Crystal record: YRh3Sn2 (P6mm)

This crystal was modelled from CaRh3Sn2 (P6mm) by replacing Ca by Y.

We optimised the atoms and lattice with plane-wave r2SCAN, keeping the symmetry. For comparison we relaxed it with the hybrid HSE06.

Computing times, on virtual CPUs of a shared AMD EPYC server
Method | k-points | One run
r2SCAN | 7×7×9 | 44 s on 1 CPU
r2SCAN (second run) | 7×7×9 | 38 s on 1 CPU
HSE06 | 6×6×7 | 45 s on 4 CPUs
PBEsol+DMFT (w2dynamics) | 10×8×8 | not given
One run is the wall time to compute the 6-atom cell from scratch, at fixed geometry with those k-points, plus any analysis of its bands, orbitals and charges, which differs between methods. DMFT's k-points and times are for primitive cells, which can have fewer atoms, and one run covers its bands and all the iterations of its loop.

The plasma energy is the unscreened one, from the bands' slopes on the Fermi surface, which was sampled on a fine grid of its own, and not on the k-mesh. It is not the plasmon's energy, which is shifted by transitions between bands. Among metals that have been measured, Drude fits to optical data mostly come within 10% of such values for simple and noble metals. They are up to about 40% lower for transition metals and their compounds, and lower still for strongly correlated ones. The mean over directions is a root mean square, and can be far from the value in any one direction: here the values in the basal plane and along c differ by a factor of up to 2.2. The product ρλ of resistivity and mean free path follows from the Fermi surface alone, which was sampled on a fine grid of its own, and not on the k-mesh. It assumes one mean free path λ for all electrons, and gives neither ρ nor λ by itself. The smaller it is, the less resistivity a thin film's or wire's surfaces add. As a guide to real films it is rough: among metals that have been measured, fits to resistivity against thickness match it for some, and are larger for most, at times tenfold. The mean over directions is a harmonic one, and can be far from the value in any one direction: here the values in the basal plane and along c differ by a factor of up to 3.8. HSE06 tends to make a metal's bands too wide and its moments too large, so a GGA is often nearer to measurement.

The crystal is hexagonal (P6mm). Its primitive cell in fractional coordinates:
a, b, c = 5.678, 5.678, 4.221 Å; α, β, γ = 90°, 90°, 120°
Y 0 0 0.0025
Rh 0.5 0 0.1994
Rh 0.5 0.5 0.1994
Rh 0 0.5 0.1994
Sn 0.3333 0.6667 0.6949
Sn 0.6667 0.3333 0.6949

Property | Method and value
Formation energy (eV/atom) | r2SCAN gives −0.726, HSE06 gives −0.908
Volume per atom (Å³) | r2SCAN gives 19.64, HSE06 gives 19.49
Drude plasma energy (mean over directions), in eV | r2SCAN gives 4.49
Resistivity times mean free path, ρλ (mean over directions), in 10⁻¹⁶ Ω m² | r2SCAN gives 20.0

It has no band gap in r2SCAN. It has none in HSE06 either. Dynamical mean-field theory (PBEsol+DMFT in w2dynamics; U = 4.5 eV and J = 0.67 eV on Rh d) describes the paramagnet at 600 K. Such results depend on U and J. The paramagnet is a Fermi liquid. It has a mass enhancement of 1.1 and no large unscreened d moment.

At 0 K, PBEsol in a DFT program finds no imaginary vibration in a supercell of 72 atoms.